SrMg2CuGa (I4mm)

SrMg2CuGa was modelled from SrMg2AuGa (I4mm) by replacing Au by Cu.

Method
We optimised the atoms and lattice with plane-wave r2SCAN in our DFT code, keeping the symmetry. For comparison we relaxed it with PBEsol (our DFT code).

Computing times, on virtual CPUs of a shared AMD EPYC server
Method | k-points | One run
r2SCAN (our DFT code) | 9×9×9 | 63 s on 1 CPU
PBEsol (our DFT code) | 9×9×9 | 40 s on 1 CPU
MS2 (GPAW) | 9×9×9 | not given
HSE06 (our DFT code) | 7×7×7 | 54 s on 4 CPUs
One run is the wall time to compute the 5-atom cell from scratch, at fixed geometry with those k-points, plus any analysis of its bands, orbitals and charges, which differs between methods.

The plasma energy is the unscreened one, from the bands' slopes on the Fermi surface, which was sampled on a fine grid of its own, and not on the k-mesh. It is not the plasmon's energy, which is shifted by transitions between bands. Among metals that have been measured, Drude fits to optical data mostly come within 10% of such values for simple and noble metals. They are up to about 40% lower for transition metals and their compounds, and lower still for strongly correlated ones. The mean over directions is a root mean square. The product ρλ of resistivity and mean free path follows from the Fermi surface alone, which was sampled on a fine grid of its own, and not on the k-mesh. It assumes one mean free path λ for all electrons, and gives neither ρ nor λ by itself. The smaller it is, the less resistivity a thin film's or wire's surfaces add. As a guide to real films it is rough: among metals that have been measured, fits to resistivity against thickness match it for some, and are larger for most, at times tenfold. The mean over directions is a harmonic one.

Structure
Tetragonal, I4mm (No. 107), with a = 4.472 Å, c = 11.570 Å
Mg 4b (0, 1/2, 0.2528)
Ga 2a (0, 0, 0.6016)
Sr 2a (0, 0, 0.0012)
Cu 2a (0, 0, 0.3914)

Properties
Method | Formation energy (eV/atom) | Volume per atom (Å³) | Drude plasma energy (mean over directions), in eV | Resistivity times mean free path, ρλ (mean over directions), in 10⁻¹⁶ Ω m²
r2SCAN | −0.206 | 23.14 | 5.68 | 10.4
PBEsol | −0.189 | 22.60 | 5.73 | 10.5

It has no band gap in r2SCAN. It has none in HSE06 either. SOGGA11 in the program VASP disagrees on the volume per atom, giving 25.39 Å³.

Stability
At 0 K, PBEsol in the program VASP finds no imaginary vibration at the zone centre.